Relaxed structures: IrPt7Si8

In IrPt7Si8, every Ir atom was replaced by Co or Ni. Each began in the structure of IrPt7Si8, and the atoms and the lattice relaxed within its symmetry.

IrPt7Si8 (Pm), relaxed in PBE (VASP):
{"group": "Pm", "cell": {"a": 5.603, "b": 7.239, "c": 6.003, "beta": 90.22}, "sites": [["Ir", "1a", 0.002, 0, 0.196], ["Pt", "1a", 0.5017, 0, 0.3061], ["Pt", "1b", 0.0057, 0.5, 0.1925], ["Pt", "1b", 0.505, 0.5, 0.3059], ["Pt", "2c", 0.4948, 0.2483, 0.6943], ["Pt", "2c", 0.996, 0.2499, 0.8062], ["Si", "1a", 0.3148, 0, 0.9201], ["Si", "1a", 0.8267, 0, 0.5779], ["Si", "1b", 0.3242, 0.5, 0.9167], ["Si", "1b", 0.822, 0.5, 0.5824], ["Si", "2c", 0.1744, 0.2472, 0.4155], ["Si", "2c", 0.6838, 0.2469, 0.0852]]}
